Relaxed structures: GeSb2SeTe3

In strained GeSb2SeTe3, one Se atom in 4 was replaced by P, Cl or As. All runs used one cell of 28 atoms, in which the atoms and the lattice normal to the strained plane relaxed.

GeSb2SeTe3 (R3m), under -1.5% of biaxial strain in the (0001) plane (on the ordered crystal's own axes), relaxed in rVV10:
{"group": "R3m", "cell": {"a": 4.225, "c": 41.96}, "sites": [["Ge", "3a", 0, 0, 0.4333], ["Sb", "3a", 0, 0, 0.0014], ["Sb", "3a", 0, 0, 0.5685], ["Se", "3a", 0, 0, 0.866], ["Te", "3a", 0, 0, 0.1348], ["Te", "3a", 0, 0, 0.2851], ["Te", "3a", 0, 0, 0.711]]}

P substituting for Se in GeSb2SeTe3 (R3m), under -1.5% of biaxial strain in the (0001) plane (on the ordered crystal's own axes), 1 in 4, relaxed in rVV10:
{"group": "R3m", "cell": {"a": 8.45, "c": 41.607}, "sites": [["Ge", "3a", 0, 0, 0.5644], ["Ge", "9b", 0.1681, 0.3361, 0.9], ["P", "3a", 0, 0, 0.1349], ["Sb", "3a", 0, 0, 0.4297], ["Sb", "3a", 0, 0, 0.9941], ["Sb", "9b", 0.1675, 0.335, 0.3336], ["Sb", "9b", 0.1737, 0.3474, 0.7685], ["Se", "9b", 0.0033, 0.5017, 0.1354], ["Te", "3a", 0, 0, 0.2884], ["Te", "3a", 0, 0, 0.7129], ["Te", "3a", 0, 0, 0.8653], ["Te", "9b", 0.0025, 0.5013, 0.8637], ["Te", "9b", 0.0031, 0.5015, 0.7146], ["Te", "9b", 0.0053, 0.5027, 0.2876]]}

Cl substituting for Se in GeSb2SeTe3 (R3m), under -1.5% of biaxial strain in the (0001) plane (on the ordered crystal's own axes), 1 in 4, relaxed in rVV10:
{"group": "R3m", "cell": {"a": 8.45, "c": 42.367}, "sites": [["Cl", "3a", 0, 0, 0.1348], ["Ge", "3a", 0, 0, 0.5684], ["Ge", "9b", 0.0002, 0.5001, 0.5658], ["Sb", "3a", 0, 0, 0.0056], ["Sb", "3a", 0, 0, 0.4361], ["Sb", "9b", 0.0062, 0.5031, 0.4299], ["Sb", "9b", 0.1682, 0.3364, 0.3279], ["Se", "9b", 0.1675, 0.3351, 0.4676], ["Te", "3a", 0, 0, 0.2876], ["Te", "3a", 0, 0, 0.72], ["Te", "3a", 0, 0, 0.8649], ["Te", "9b", 0.1685, 0.3369, 0.1991], ["Te", "9b", 0.1693, 0.3387, 0.0485], ["Te", "9b", 0.1728, 0.3455, 0.6221]]}

As substituting for Se in GeSb2SeTe3 (R3m), under -1.5% of biaxial strain in the (0001) plane (on the ordered crystal's own axes), 1 in 4, relaxed in rVV10:
{"group": "R3m", "cell": {"a": 8.45, "c": 41.777}, "sites": [["As", "3a", 0, 0, 0.1378], ["Ge", "3a", 0, 0, 0.5645], ["Ge", "9b", 0.1677, 0.3354, 0.9004], ["Sb", "3a", 0, 0, 0.4272], ["Sb", "3a", 0, 0, 0.9924], ["Sb", "9b", 0.1667, 0.3335, 0.3339], ["Sb", "9b", 0.1695, 0.3391, 0.7687], ["Se", "9b", 0.0013, 0.5007, 0.1349], ["Te", "3a", 0, 0, 0.2886], ["Te", "3a", 0, 0, 0.7124], ["Te", "3a", 0, 0, 0.8657], ["Te", "9b", 0.0021, 0.501, 0.8642], ["Te", "9b", 0.0042, 0.5021, 0.7143], ["Te", "9b", 0.007, 0.5035, 0.2875]]}
